Relaxed structures: AlB2N3

Hydrostatic pressure was applied to AlB2N3. The atoms and the lattice relaxed at each pressure.

AlB2N3 (P63mc), at 4 GPa, relaxed in r2SCAN (VASP):
{"group": "P6_3mc", "cell": {"a": 2.735, "c": 13.541}, "sites": [["Al", "2b", "1/3", "2/3", 0.5012], ["B", "2b", "1/3", "2/3", 0.1698], ["B", "2b", "1/3", "2/3", 0.8238], ["N", "2b", "1/3", "2/3", 0.0578], ["N", "2b", "1/3", "2/3", 0.3628], ["N", "2b", "1/3", "2/3", 0.7094]]}

AlB2N3 (P63mc), at 4 GPa, relaxed in PBEsol (VASP):
{"group": "P6_3mc", "cell": {"a": 2.728, "c": 13.571}, "sites": [["Al", "2b", "1/3", "2/3", 0.5008], ["B", "2b", "1/3", "2/3", 0.1703], ["B", "2b", "1/3", "2/3", 0.8237], ["N", "2b", "1/3", "2/3", 0.0587], ["N", "2b", "1/3", "2/3", 0.362], ["N", "2b", "1/3", "2/3", 0.7095]]}

AlB2N3 (P63mc), at 4 GPa, relaxed in LDA (SIESTA):
{"group": "P6_3mc", "cell": {"a": 2.707, "c": 13.483}, "sites": [["Al", "2b", "1/3", "2/3", 0.5007], ["B", "2b", "1/3", "2/3", 0.1704], ["B", "2b", "1/3", "2/3", 0.8241], ["N", "2b", "1/3", "2/3", 0.0581], ["N", "2b", "1/3", "2/3", 0.3623], ["N", "2b", "1/3", "2/3", 0.7093]]}

AlB2N3 (P63mc), at 8 GPa, relaxed in r2SCAN (VASP):
{"group": "P6_3mc", "cell": {"a": 2.723, "c": 13.494}, "sites": [["Al", "2b", "1/3", "2/3", 0.5011], ["B", "2b", "1/3", "2/3", 0.1699], ["B", "2b", "1/3", "2/3", 0.8239], ["N", "2b", "1/3", "2/3", 0.0579], ["N", "2b", "1/3", "2/3", 0.3628], ["N", "2b", "1/3", "2/3", 0.7094]]}

AlB2N3 (P63mc), at 8 GPa, relaxed in PBEsol (VASP):
{"group": "P6_3mc", "cell": {"a": 2.715, "c": 13.523}, "sites": [["Al", "2b", "1/3", "2/3", 0.5006], ["B", "2b", "1/3", "2/3", 0.1704], ["B", "2b", "1/3", "2/3", 0.8238], ["N", "2b", "1/3", "2/3", 0.0587], ["N", "2b", "1/3", "2/3", 0.362], ["N", "2b", "1/3", "2/3", 0.7095]]}

AlB2N3 (P63mc), at 8 GPa, relaxed in LDA (SIESTA):
{"group": "P6_3mc", "cell": {"a": 2.695, "c": 13.435}, "sites": [["Al", "2b", "1/3", "2/3", 0.5005], ["B", "2b", "1/3", "2/3", 0.1705], ["B", "2b", "1/3", "2/3", 0.8242], ["N", "2b", "1/3", "2/3", 0.0581], ["N", "2b", "1/3", "2/3", 0.3623], ["N", "2b", "1/3", "2/3", 0.7094]]}

AlB2N3 (P63mc), at 12 GPa, relaxed in r2SCAN (VASP):
{"group": "P6_3mc", "cell": {"a": 2.711, "c": 13.449}, "sites": [["Al", "2b", "1/3", "2/3", 0.5009], ["B", "2b", "1/3", "2/3", 0.17], ["B", "2b", "1/3", "2/3", 0.824], ["N", "2b", "1/3", "2/3", 0.058], ["N", "2b", "1/3", "2/3", 0.3627], ["N", "2b", "1/3", "2/3", 0.7094]]}

AlB2N3 (P63mc), at 12 GPa, relaxed in PBEsol (VASP):
{"group": "P6_3mc", "cell": {"a": 2.703, "c": 13.477}, "sites": [["Al", "2b", "1/3", "2/3", 0.5004], ["B", "2b", "1/3", "2/3", 0.1705], ["B", "2b", "1/3", "2/3", 0.8239], ["N", "2b", "1/3", "2/3", 0.0588], ["N", "2b", "1/3", "2/3", 0.3619], ["N", "2b", "1/3", "2/3", 0.7095]]}

AlB2N3 (P63mc), at 12 GPa, relaxed in LDA (SIESTA):
{"group": "P6_3mc", "cell": {"a": 2.684, "c": 13.39}, "sites": [["Al", "2b", "1/3", "2/3", 0.5004], ["B", "2b", "1/3", "2/3", 0.1706], ["B", "2b", "1/3", "2/3", 0.8242], ["N", "2b", "1/3", "2/3", 0.0582], ["N", "2b", "1/3", "2/3", 0.3623], ["N", "2b", "1/3", "2/3", 0.7094]]}
